Orthorhombic Y2AlSi3 from first principles

This crystal was derived from Ca2AlSi3 (Imm2) by replacing Ca by Y.

Method
We optimised the atoms and lattice with plane-wave r2SCAN in our DFT code, keeping the symmetry. For comparison we relaxed it with PBEsol (our DFT code).

Computing times, on virtual CPUs of a shared AMD EPYC server
Method | k-points | One run
r2SCAN (our DFT code) | 9×9×9 | 93 s on 1 CPU
PBEsol (our DFT code) | 9×9×9 | 55 s on 1 CPU
MS2 (GPAW) | 9×9×9 | not given
HSE06 (our DFT code) | 7×7×7 | 61 s on 4 CPUs
HISS (our DFT code) | 7×7×7 | 59 s on 4 CPUs
One run is the wall time to compute the 6-atom cell from scratch, at fixed geometry with those k-points, plus any analysis of its bands, orbitals and charges, which differs between methods.

The plasma energy is the unscreened one, from the bands' slopes on the Fermi surface, which was sampled on a fine grid of its own, and not on the k-mesh. It is not the plasmon's energy, which is shifted by transitions between bands. Among metals that have been measured, Drude fits to optical data mostly come within 10% of such values for simple and noble metals. They are up to about 40% lower for transition metals and their compounds, and lower still for strongly correlated ones. The mean over directions is a root mean square. The resistivity is only the part that phonons cause in a perfect, ordered crystal, by the Boltzmann equation with harmonic phonons and no thermal expansion. In tests, half of 74 compounds measured 1.1 to 2 times r2SCAN's value, or 1.2 to 2.1 times PBEsol's, in part from their defects. A quarter measured more, carbides often several times as much, and a few about a third less than was computed. The mean over directions is the inverse of the mean conductivity, and is near a polycrystal's value.

Structure
The crystal is orthorhombic (Imm2). Its primitive cell in POSCAR format:
Y2AlSi3
1.0
-4.1462 0 0
0 4.1072 0
2.0731 -2.0536 -6.9867
Al Si Y
1 3 2
Direct
0.4116 0.4116 0.8232
0.5816 0.5816 0.1632
0.3246 0.8246 0.6493
0.1591 0.6591 0.3182
0.0012 0.0012 0.0023
0.7404 0.2404 0.4807

Properties
Property | Method and value
Formation energy (eV/atom) | r2SCAN gives −0.625, PBEsol gives −0.635
Volume per atom (Å³) | r2SCAN gives 19.83, PBEsol gives 19.32
Resistivity from phonons at 300 K (mean over directions), in μΩ cm | r2SCAN gives 29.2, PBEsol gives 32.0
Drude plasma energy (mean over directions), in eV | r2SCAN gives 4.35, PBEsol gives 4.40

It has no band gap in r2SCAN. It has none in HSE06 or HISS either.

Stability
At 0 K, r2SCAN finds no imaginary vibration in a supercell of 162 atoms.